Relaxed structures: CaAs2O6

In CaAs2O6, every Ca atom was replaced by Sr or Cd. Each began in the structure of CaAs2O6, and the atoms and the lattice relaxed within its symmetry.

CaAs2O6 (P-31m), relaxed in PBE (VASP):
{"group": "P-31m", "cell": {"a": 4.919, "c": 5.156}, "sites": [["As", "2d", "1/3", "2/3", 0.5], ["Ca", "1a", 0, 0, 0], ["O", "6k", 0, 0.3772, 0.2962]]}

SrAs2O6 (P-31m), relaxed in PBE (VASP):
{"group": "P-31m", "cell": {"a": 4.954, "c": 5.505}, "sites": [["As", "2d", "1/3", "2/3", 0.5], ["O", "6k", 0, 0.3836, 0.3075], ["Sr", "1a", 0, 0, 0]]}

CdAs2O6 (P-31m), relaxed in PBE (VASP):
{"group": "P-31m", "cell": {"a": 4.928, "c": 4.985}, "sites": [["As", "2d", "1/3", "2/3", 0.5], ["Cd", "1a", 0, 0, 0], ["O", "6k", 0, 0.3763, 0.2906]]}

SrAs2O6 (P-31m), held on the lattice of CaAs2O6, relaxed in PBE (VASP):
{"group": "P-31m", "cell": {"a": 4.92, "c": 5.155}, "sites": [["As", "2d", "1/3", "2/3", 0.5], ["O", "6k", 0, 0.3866, 0.2962], ["Sr", "1a", 0, 0, 0]]}

SrAs2O6 (P-31m), held on the lattice of CaAs2O6, relaxed in r2SCAN (VASP):
{"group": "P-31m", "cell": {"a": 4.847, "c": 5.102}, "sites": [["As", "2d", "1/3", "2/3", 0.5], ["O", "6k", 0, 0.3867, 0.2979], ["Sr", "1a", 0, 0, 0]]}
